Relaxed structures: Ga7PAs5Sb

In Ga7PAs5Sb, one Ga atom in 14 (site 3 of 7) was replaced by Si or Pb. All runs used one cell of 28 atoms, in which the atoms and the lattice relaxed.

Ga7PAs5Sb (P1), relaxed in r2SCAN:
28
Lattice="6.6802 2.0186 0.0041 0.0013 8.0699 0.0008 -1.2082 -4.034 12.027" pbc="T T T"
Ga 6.648 2.018 0.236
Ga 6.648 6.053 0.237
As 4.211 2.018 0.496
As 4.212 6.053 0.496
Ga 3.531 4.035 1.738
Ga 3.532 8.07 1.738
P 1.2 0.001 2.247
P 1.2 4.036 2.247
Ga 0.618 2.018 3.426
Ga 0.618 6.053 3.427
As 4.853 4.036 3.821
As 4.854 8.071 3.822
Ga 4.261 2.018 5.099
Ga 4.262 6.053 5.099
As 1.84 2.019 5.565
As 1.84 6.054 5.566
Ga 1.228 0.001 6.839
Ga 1.229 4.036 6.839
As 5.482 2.019 7.222
As 5.483 6.054 7.222
Ga 4.847 0.002 8.471
Ga 4.848 4.036 8.471
As 2.466 0.002 8.97
As 2.466 4.036 8.971
Ga 1.968 -2.016 10.293
Ga 1.969 2.019 10.294
Sb -0.597 -2.016 10.778
Sb -0.597 2.019 10.779

Ga7PAs5Sb (P1), relaxed in PBEsol:
28
Lattice="6.6668 2.0161 0.005 0.0023 8.0567 0.0014 -1.2048 -4.0265 11.9988" pbc="T T T"
Ga 6.635 2.016 0.241
Ga 6.636 6.044 0.242
As 4.202 2.015 0.496
As 4.203 6.043 0.497
Ga 3.521 4.029 1.733
Ga 3.522 8.057 1.733
P 1.197 0.001 2.245
P 1.199 4.03 2.246
Ga 0.617 2.015 3.417
Ga 0.619 6.043 3.418
As 4.845 4.03 3.81
As 4.846 8.059 3.811
Ga 4.254 2.016 5.085
Ga 4.255 6.044 5.086
As 1.838 2.016 5.552
As 1.839 6.045 5.553
Ga 1.227 0.002 6.822
Ga 1.228 4.03 6.823
As 5.473 2.018 7.206
As 5.474 6.046 7.207
Ga 4.839 0.003 8.452
Ga 4.84 4.031 8.453
As 2.46 0.003 8.95
As 2.461 4.031 8.951
Ga 1.966 -2.012 10.27
Ga 1.967 2.016 10.271
Sb -0.595 -2.012 10.755
Sb -0.594 2.016 10.756

Ga7PAs5Sb (P1), relaxed in HSE06:
28
Lattice="6.6978 2.0208 0.002 0.0001 8.083 0.0003 -1.2144 -4.0411 12.0681" pbc="T T T"
Ga 6.666 2.021 0.233
Ga 6.666 6.062 0.233
As 4.222 2.021 0.495
As 4.222 6.062 0.495
Ga 3.541 4.042 1.742
Ga 3.541 8.083 1.742
P 1.202 0 2.251
P 1.202 4.042 2.252
Ga 0.618 2.021 3.436
Ga 0.618 6.062 3.436
As 4.864 4.042 3.832
As 4.864 8.083 3.833
Ga 4.271 2.021 5.116
Ga 4.271 6.063 5.117
As 1.842 2.021 5.582
As 1.842 6.063 5.582
Ga 1.229 0 6.862
Ga 1.229 4.042 6.863
As 5.494 2.021 7.247
As 5.494 6.063 7.247
Ga 4.858 0 8.501
Ga 4.858 4.042 8.502
As 2.469 0 9
As 2.469 4.042 9.001
Ga 1.969 -2.02 10.328
Ga 1.969 2.021 10.328
Sb -0.601 -2.02 10.815
Sb -0.601 2.021 10.815

Si substituting for Ga (site 3 of 7) in Ga7PAs5Sb (P1), 1 in 14, relaxed in r2SCAN:
28
Lattice="6.6603 2.0477 0.0184 0.0065 8.17 -0.011 -1.1757 -4.1018 11.9298" pbc="T T T"
Ga 6.598 2.025 0.291
Ga 6.617 6.158 0.263
As 4.153 2.047 0.533
As 4.183 6.122 0.484
Ga 3.51 4.111 1.743
Ga 3.536 8.147 1.713
P 1.187 -0.054 2.3
P 1.17 4.133 2.288
Si 0.672 6.128 3.335
Ga 0.648 2.038 3.372
As 4.868 4.077 3.797
As 4.944 8.172 3.78
Ga 4.314 6.117 5.029
Ga 4.305 2.05 5.069
As 1.844 6.132 5.436
As 1.874 2.022 5.502
Ga 1.24 4.067 6.727
Ga 1.235 0.005 6.754
As 5.488 2.031 7.202
As 5.482 6.127 7.177
Ga 4.859 -0.009 8.445
Ga 4.849 4.084 8.402
As 2.468 -0.027 8.891
As 2.465 4.088 8.873
Ga 1.976 -2.057 10.214
Ga 1.976 2.035 10.173
Sb -0.585 2.033 10.696
Sb -0.579 -2.066 10.761

Si substituting for Ga (site 3 of 7) in Ga7PAs5Sb (P1), 1 in 14, relaxed in PBEsol:
28
Lattice="6.6646 2.0282 0.0329 -0.0022 8.1201 0.0087 -1.1553 -4.0469 11.9262" pbc="T T T"
Ga 6.596 1.999 0.314
Ga 6.619 6.116 0.29
As 4.15 2.033 0.537
As 4.185 6.084 0.494
Ga 3.526 8.091 1.741
Ga 3.511 4.083 1.76
P 1.192 -0.045 2.296
P 1.174 4.114 2.292
Ga 0.643 2.032 3.392
Si 0.659 6.093 3.368
As 4.872 4.059 3.81
As 4.936 8.131 3.801
Ga 4.315 2.04 5.091
Ga 4.322 6.087 5.062
As 1.885 2.026 5.508
As 1.854 6.11 5.455
Ga 1.251 4.056 6.746
Ga 1.246 0.015 6.761
As 5.505 2.03 7.22
As 5.499 6.107 7.204
Ga 4.866 4.072 8.428
Ga 4.875 0.002 8.469
As 2.482 -0.007 8.894
As 2.479 4.086 8.886
Ga 1.992 -2.027 10.219
Ga 1.992 2.041 10.186
Sb -0.567 2.055 10.701
Sb -0.56 -2.026 10.764

Si substituting for Ga (site 3 of 7) in Ga7PAs5Sb (P1), 1 in 14, relaxed in HSE06:
28
Lattice="6.68 2.0445 0.0183 0.0072 8.1551 -0.0133 -1.1789 -4.0977 12.0031" pbc="T T T"
Ga 6.62 2.021 0.291
Ga 6.641 6.149 0.26
As 4.166 2.045 0.528
As 4.199 6.111 0.477
Ga 3.553 8.133 1.722
Ga 3.526 4.106 1.753
P 1.194 -0.061 2.306
P 1.177 4.131 2.294
Ga 0.643 2.034 3.404
Si 0.666 6.117 3.363
As 4.878 4.068 3.818
As 4.957 8.157 3.799
Ga 4.317 2.045 5.106
Ga 4.323 6.107 5.066
As 1.878 2.016 5.533
As 1.843 6.118 5.461
Ga 1.239 0.002 6.8
Ga 1.243 4.059 6.772
As 5.504 2.024 7.246
As 5.496 6.113 7.22
Ga 4.876 -0.012 8.504
Ga 4.867 4.074 8.458
As 2.477 -0.029 8.942
As 2.475 4.078 8.923
Ga 1.982 2.03 10.235
Ga 1.982 -2.055 10.277
Sb -0.577 -2.068 10.823
Sb -0.583 2.027 10.755

Pb substituting for Ga (site 3 of 7) in Ga7PAs5Sb (P1), 1 in 14, relaxed in r2SCAN:
28
Lattice="6.7588 2.0436 0.0051 -0.0011 8.1781 0.0023 -1.2202 -4.0854 12.1401" pbc="T T T"
Ga -0.012 0.045 0.121
Ga 6.721 6.089 0.18
As 4.324 2.048 0.453
As 4.272 6.131 0.538
Ga 3.627 4.043 1.728
Ga 3.575 8.222 1.711
P 1.245 0.214 2.103
P 1.283 3.878 2.127
Pb 0.616 6.133 3.437
Ga 0.615 2.047 3.462
As 4.899 4.086 3.861
As 4.647 8.181 3.927
Ga 4.253 2.084 5.181
Ga 4.299 6.093 5.206
As 1.822 2.067 5.64
As 1.933 6.117 5.862
Ga 1.238 0.038 6.962
Ga 1.226 4.054 7.002
As 5.538 2.058 7.282
As 5.547 6.122 7.321
Ga 4.89 0.011 8.503
Ga 4.907 4.079 8.575
As 2.512 0.027 9.081
As 2.515 4.067 9.109
Ga 2.008 -2.035 10.374
Ga 2.018 2.038 10.439
Sb -0.589 -2.022 10.778
Sb -0.573 2.033 10.889

Pb substituting for Ga (site 3 of 7) in Ga7PAs5Sb (P1), 1 in 14, relaxed in PBEsol:
28
Lattice="6.7392 2.0367 0.0078 -0.0059 8.1664 0.011 -1.2135 -4.066 12.1044" pbc="T T T"
Ga -0.01 0.04 0.126
Ga 6.69 6.073 0.192
As 4.309 2.042 0.456
As 4.248 6.12 0.545
Ga 3.61 4.033 1.725
Ga 3.563 8.208 1.715
P 1.242 0.224 2.11
P 1.272 3.865 2.131
Pb 0.624 6.124 3.42
Ga 0.605 2.045 3.469
As 4.88 4.084 3.852
As 4.65 8.177 3.925
Ga 4.25 2.088 5.172
Ga 4.293 6.087 5.192
As 1.823 2.069 5.628
As 1.925 6.121 5.842
Ga 1.233 0.047 6.942
Ga 1.22 4.053 6.98
As 5.523 2.064 7.271
As 5.528 6.119 7.31
Ga 4.878 0.015 8.48
Ga 4.89 4.08 8.562
As 2.503 0.033 9.056
As 2.5 4.073 9.087
Ga 2.003 -2.024 10.345
Ga 2.011 2.043 10.41
Sb -0.588 -2.005 10.752
Sb -0.574 2.04 10.868

Pb substituting for Ga (site 3 of 7) in Ga7PAs5Sb (P1), 1 in 14, relaxed in HSE06:
28
Lattice="6.7648 2.0498 -0.0031 0.003 8.1894 -0.0085 -1.2331 -4.1077 12.179" pbc="T T T"
Ga -0.005 0.053 0.115
Ga 6.732 6.101 0.169
As 4.332 2.051 0.448
As 4.278 6.139 0.531
Ga 3.627 4.048 1.726
Ga 3.586 8.239 1.702
P 1.252 0.229 2.1
P 1.28 3.885 2.134
Pb 0.623 6.154 3.426
Ga 0.615 2.051 3.469
As 4.9 4.083 3.862
As 4.658 8.177 3.923
Ga 4.254 2.076 5.185
Ga 4.294 6.091 5.207
As 1.82 2.057 5.654
As 1.925 6.11 5.865
Ga 1.236 0.025 6.98
Ga 1.221 4.049 7.015
As 5.536 2.053 7.293
As 5.542 6.119 7.328
Ga 4.888 0.005 8.52
Ga 4.903 4.076 8.593
As 2.505 0.015 9.106
As 2.507 4.058 9.131
Ga 1.999 -2.049 10.405
Ga 2.01 2.029 10.468
Sb -0.599 -2.037 10.806
Sb -0.584 2.02 10.918
